Crystal record: MoSi3C4 (P3m1)

This crystal was modelled from TiSi3C4 (P3m1; itself made from SiC by substitution) by replacing Ti by Mo.

We optimised the atoms and lattice with plane-wave PBEsol in VASP, keeping the symmetry. For comparison we relaxed it with the machine-learned potential MACE-MPA-0.

Computing times, on virtual CPUs of a shared server
Method | k-points | One run
PBEsol (VASP) | 13×13×4 | 3.2 min on 1 CPU
MACE-MPA-0 | n/a | under 1 s on 1 CPU
One run is the wall time to compute the 8-atom cell from scratch, at fixed geometry with those k-points, plus any analysis of its bands, orbitals and charges, which differs between methods.

The density of states is a broadened average over interpolated bands, and can be 20% or more from the value at the Fermi level itself. The formation energy's elemental references include diamond-cubic C.

The crystal is trigonal (P3m1). Its primitive cell in extended XYZ format, in Å:
8
Lattice="1.5446 -2.6753 0 -3.0891 0 0 0 0 -10.5963" pbc="T T T"
C 0 -1.784 -2.701
C -1.545 -0.892 -7.734
C 0 0 -5.215
C 0 0 -0.178
Si 0 -1.784 -0.78
Si -1.545 -0.892 -5.831
Si 0 0 -3.303
Mo 0 0 -8.674

At 0 K, MACE-MPA-0 finds no imaginary vibration in a supercell of 32 atoms. In PBEsol it is unstable against its elements.

Method | Formation energy (eV/atom) | Volume per atom (Å³) | Bulk modulus (GPa) | Density of states at E_F (states/eV per atom)
PBEsol | 0.041 | 10.95 | n/a | 0.26
MACE-MPA-0 | −0.054 | 11.06 | 187 | n/a

It has no band gap in PBEsol, and the states at the Fermi level are mainly Mo d. The tight-binding model GFN1-xTB disagrees on the volume per atom, giving 12.00 Å³.